Relaxed structures: CaSnO3

In CaSnO3, one Ca atom in 8 was replaced by Co or Ir. All runs used one cell of 40 atoms, in which the atoms and the lattice relaxed.

Co substituting for Ca in CaSnO3 (R-3), 1 in 8, spin-polarized, relaxed in r2SCAN:
{"group": "R3", "cell": {"a": 10.954, "c": 15.166}, "sites": [["Ca", "3a", 0, 0, 0.1355], ["Ca", "9b", 0.1673, 0.832, 0.1942], ["Ca", "9b", 0.1713, 0.3432, 0.4711], ["Co", "3a", 0, 0, 0.8694], ["O", "9b", 0.0096, 0.8136, 0.0773], ["O", "9b", 0.0126, 0.317, 0.0732], ["O", "9b", 0.0257, 0.868, 0.7477], ["O", "9b", 0.0268, 0.6799, 0.5908], ["O", "9b", 0.0273, 0.1776, 0.5919], ["O", "9b", 0.1591, 0.02, 0.2547], ["O", "9b", 0.1637, 0.4887, 0.5903], ["O", "9b", 0.1761, 0.1532, 0.4076], ["Sn", "3a", 0, 0, 0.345], ["Sn", "3a", 0, 0, 0.6584], ["Sn", "9b", 0.0015, 0.5033, 0.6523], ["Sn", "9b", 0.1669, 0.3346, 0.6794]]}

Co substituting for Ca in CaSnO3 (R-3), 1 in 8, spin-polarized, relaxed in PBEsol:
{"group": "R3", "cell": {"a": 10.953, "c": 15.092}, "sites": [["Ca", "3a", 0, 0, 0.1351], ["Ca", "9b", 0.1674, 0.832, 0.1942], ["Ca", "9b", 0.172, 0.3443, 0.4712], ["Co", "3a", 0, 0, 0.868], ["O", "9b", 0.01, 0.8139, 0.0783], ["O", "9b", 0.0133, 0.3181, 0.0739], ["O", "9b", 0.0259, 0.8689, 0.7489], ["O", "9b", 0.0266, 0.6808, 0.5902], ["O", "9b", 0.0273, 0.1783, 0.5912], ["O", "9b", 0.1587, 0.0195, 0.2538], ["O", "9b", 0.1655, 0.4904, 0.5898], ["O", "9b", 0.1766, 0.1543, 0.4082], ["Sn", "3a", 0, 0, 0.3454], ["Sn", "3a", 0, 0, 0.6578], ["Sn", "9b", 0.0015, 0.5036, 0.6517], ["Sn", "9b", 0.1668, 0.3349, 0.68]]}

Co substituting for Ca in CaSnO3 (R-3), 1 in 8, spin-polarized, relaxed in r2SCAN+rVV10:
{"group": "R3", "cell": {"a": 10.933, "c": 15.073}, "sites": [["Ca", "3a", 0, 0, 0.135], ["Ca", "9b", 0.1674, 0.8322, 0.1943], ["Ca", "9b", 0.1714, 0.343, 0.471], ["Co", "3a", 0, 0, 0.8675], ["O", "9b", 0.0097, 0.8134, 0.0777], ["O", "9b", 0.0129, 0.3174, 0.0735], ["O", "9b", 0.0262, 0.8689, 0.7486], ["O", "9b", 0.0267, 0.6803, 0.5907], ["O", "9b", 0.0273, 0.1776, 0.5917], ["O", "9b", 0.1591, 0.0202, 0.2542], ["O", "9b", 0.1639, 0.4888, 0.5901], ["O", "9b", 0.1762, 0.1533, 0.4077], ["Sn", "3a", 0, 0, 0.3451], ["Sn", "3a", 0, 0, 0.6581], ["Sn", "9b", 0.0016, 0.5034, 0.6519], ["Sn", "9b", 0.1668, 0.3347, 0.6798]]}

Ir substituting for Ca in CaSnO3 (R-3), 1 in 8, relaxed in r2SCAN:
{"group": "R3", "cell": {"a": 10.99, "c": 15.156}, "sites": [["Ca", "3a", 0, 0, 0.1345], ["Ca", "9b", 0.0008, 0.5003, 0.8616], ["Ca", "9b", 0.171, 0.8285, 0.4727], ["Ir", "3a", 0, 0, 0.8486], ["O", "9b", 0.0097, 0.8123, 0.0791], ["O", "9b", 0.0129, 0.318, 0.0739], ["O", "9b", 0.0226, 0.8707, 0.7477], ["O", "9b", 0.0257, 0.6814, 0.5927], ["O", "9b", 0.028, 0.1806, 0.5913], ["O", "9b", 0.159, 0.0214, 0.2549], ["O", "9b", 0.1656, 0.4911, 0.5912], ["O", "9b", 0.176, 0.153, 0.4085], ["Sn", "3a", 0, 0, 0.3456], ["Sn", "3a", 0, 0, 0.6502], ["Sn", "9b", 0.0011, 0.504, 0.6528], ["Sn", "9b", 0.167, 0.3364, 0.6807]]}

Ir substituting for Ca in CaSnO3 (R-3), 1 in 8, relaxed in PBEsol:
{"group": "R3", "cell": {"a": 11.008, "c": 15.03}, "sites": [["Ca", "3a", 0, 0, 0.1336], ["Ca", "9b", 0.0012, 0.5002, 0.8617], ["Ca", "9b", 0.1705, 0.8288, 0.4725], ["Ir", "3a", 0, 0, 0.848], ["O", "9b", 0.0104, 0.8125, 0.0803], ["O", "9b", 0.0138, 0.3191, 0.0741], ["O", "9b", 0.0207, 0.8719, 0.7501], ["O", "9b", 0.0252, 0.6832, 0.5924], ["O", "9b", 0.0283, 0.1827, 0.5906], ["O", "9b", 0.1587, 0.0214, 0.2535], ["O", "9b", 0.1705, 0.4955, 0.5899], ["O", "9b", 0.1768, 0.1537, 0.4092], ["Sn", "3a", 0, 0, 0.3461], ["Sn", "3a", 0, 0, 0.6483], ["Sn", "9b", 0.0014, 0.5047, 0.6516], ["Sn", "9b", 0.167, 0.3363, 0.682]]}

Ir substituting for Ca in CaSnO3 (R-3), 1 in 8, relaxed in r2SCAN+rVV10:
{"group": "R3", "cell": {"a": 10.969, "c": 15.068}, "sites": [["Ca", "3a", 0, 0, 0.1341], ["Ca", "9b", 0.0008, 0.5002, 0.8617], ["Ca", "9b", 0.1708, 0.8285, 0.4725], ["Ir", "3a", 0, 0, 0.8488], ["O", "9b", 0.0099, 0.8122, 0.0794], ["O", "9b", 0.0131, 0.3183, 0.0742], ["O", "9b", 0.0225, 0.8709, 0.748], ["O", "9b", 0.0258, 0.6817, 0.5925], ["O", "9b", 0.0281, 0.1809, 0.5909], ["O", "9b", 0.159, 0.0216, 0.2544], ["O", "9b", 0.1663, 0.4916, 0.5912], ["O", "9b", 0.1761, 0.1531, 0.4088], ["Sn", "3a", 0, 0, 0.3458], ["Sn", "3a", 0, 0, 0.6496], ["Sn", "9b", 0.0011, 0.5041, 0.6524], ["Sn", "9b", 0.1669, 0.3363, 0.6811]]}
